Relaxed structures: VTaCN

In VTaCN, every N atom was replaced by B or O. Each began in the structure of VTaCN, and the atoms and the lattice relaxed within its symmetry.

VTaCN (P-6m2), relaxed in r2SCAN (our DFT code):
{"group": "P-6m2", "cell": {"a": 3.535, "c": 4.27}, "sites": [["C", "1f", "2/3", "1/3", 0.5], ["N", "1c", "1/3", "2/3", 0], ["Ta", "1e", "2/3", "1/3", 0], ["V", "1d", "1/3", "2/3", 0.5]]}

VTaCN (P-6m2), relaxed in BEEF-vdW (VASP):
{"group": "P-6m2", "cell": {"a": 3.556, "c": 4.295}, "sites": [["C", "1f", "2/3", "1/3", 0.5], ["N", "1c", "1/3", "2/3", 0], ["Ta", "1e", "2/3", "1/3", 0], ["V", "1d", "1/3", "2/3", 0.5]]}

VTaCN (P-6m2), relaxed in BLYP (Quantum ESPRESSO):
{"group": "P-6m2", "cell": {"a": 3.59, "c": 4.335}, "sites": [["C", "1f", "2/3", "1/3", 0.5], ["N", "1c", "1/3", "2/3", 0], ["Ta", "1e", "2/3", "1/3", 0], ["V", "1d", "1/3", "2/3", 0.5]]}

VTaCN (P-6m2), relaxed in LAK (VASP):
{"group": "P-6m2", "cell": {"a": 3.569, "c": 4.308}, "sites": [["C", "1f", "2/3", "1/3", 0.5], ["N", "1c", "1/3", "2/3", 0], ["Ta", "1e", "2/3", "1/3", 0], ["V", "1d", "1/3", "2/3", 0.5]]}

VTaCB (P-6m2), relaxed in PBEsol (our DFT code):
{"group": "P-6m2", "cell": {"a": 3.655, "c": 4.264}, "sites": [["B", "1c", "1/3", "2/3", 0], ["C", "1f", "2/3", "1/3", 0.5], ["Ta", "1e", "2/3", "1/3", 0], ["V", "1d", "1/3", "2/3", 0.5]]}

VTaCB (P-6m2), relaxed in BEEF-vdW (VASP):
{"group": "P-6m2", "cell": {"a": 3.693, "c": 4.305}, "sites": [["B", "1c", "1/3", "2/3", 0], ["C", "1f", "2/3", "1/3", 0.5], ["Ta", "1e", "2/3", "1/3", 0], ["V", "1d", "1/3", "2/3", 0.5]]}

VTaCB (P-6m2), relaxed in BLYP (Quantum ESPRESSO):
{"group": "P-6m2", "cell": {"a": 3.733, "c": 4.341}, "sites": [["B", "1c", "1/3", "2/3", 0], ["C", "1f", "2/3", "1/3", 0.5], ["Ta", "1e", "2/3", "1/3", 0], ["V", "1d", "1/3", "2/3", 0.5]]}

VTaCB (P-6m2), relaxed in LAK (VASP):
{"group": "P-6m2", "cell": {"a": 3.713, "c": 4.311}, "sites": [["B", "1c", "1/3", "2/3", 0], ["C", "1f", "2/3", "1/3", 0.5], ["Ta", "1e", "2/3", "1/3", 0], ["V", "1d", "1/3", "2/3", 0.5]]}

VTaCO (P-6m2), unstable to distortion according to a learned potential, relaxed in r2SCAN (our DFT code):
{"group": "P-6m2", "cell": {"a": 3.556, "c": 4.27}, "sites": [["C", "1f", "2/3", "1/3", 0.5], ["O", "1c", "1/3", "2/3", 0], ["Ta", "1e", "2/3", "1/3", 0], ["V", "1d", "1/3", "2/3", 0.5]]}

VTaCO (P-6m2), unstable to distortion according to a learned potential, relaxed in BLYP (Quantum ESPRESSO):
{"group": "P-6m2", "cell": {"a": 3.617, "c": 4.336}, "sites": [["C", "1f", "2/3", "1/3", 0.5], ["O", "1c", "1/3", "2/3", 0], ["Ta", "1e", "2/3", "1/3", 0], ["V", "1d", "1/3", "2/3", 0.5]]}

VTaCO (P-6m2), unstable to distortion according to a learned potential, relaxed in LAK (VASP):
{"group": "P-6m2", "cell": {"a": 3.597, "c": 4.307}, "sites": [["C", "1f", "2/3", "1/3", 0.5], ["O", "1c", "1/3", "2/3", 0], ["Ta", "1e", "2/3", "1/3", 0], ["V", "1d", "1/3", "2/3", 0.5]]}

VTaCB (P-6m2), held on the lattice of VTaCN, relaxed in r2SCAN (our DFT code):
{"group": "P-6m2", "cell": {"a": 3.535, "c": 4.27}, "sites": [["B", "1c", "1/3", "2/3", 0], ["C", "1f", "2/3", "1/3", 0.5], ["Ta", "1e", "2/3", "1/3", 0], ["V", "1d", "1/3", "2/3", 0.5]]}

VTaCB (P-6m2), held on the lattice of VTaCN, relaxed in PBEsol (our DFT code):
{"group": "P-6m2", "cell": {"a": 3.522, "c": 4.241}, "sites": [["B", "1c", "1/3", "2/3", 0], ["C", "1f", "2/3", "1/3", 0.5], ["Ta", "1e", "2/3", "1/3", 0], ["V", "1d", "1/3", "2/3", 0.5]]}

VTaCB (P-6m2), held on the lattice of VTaCN, relaxed in BLYP (Quantum ESPRESSO):
{"group": "P-6m2", "cell": {"a": 3.59, "c": 4.335}, "sites": [["B", "1c", "1/3", "2/3", 0], ["C", "1f", "2/3", "1/3", 0.5], ["Ta", "1e", "2/3", "1/3", 0], ["V", "1d", "1/3", "2/3", 0.5]]}

VTaCB (P-6m2), held on the lattice of VTaCN, relaxed in LAK (VASP):
{"group": "P-6m2", "cell": {"a": 3.569, "c": 4.308}, "sites": [["B", "1c", "1/3", "2/3", 0], ["C", "1f", "2/3", "1/3", 0.5], ["Ta", "1e", "2/3", "1/3", 0], ["V", "1d", "1/3", "2/3", 0.5]]}
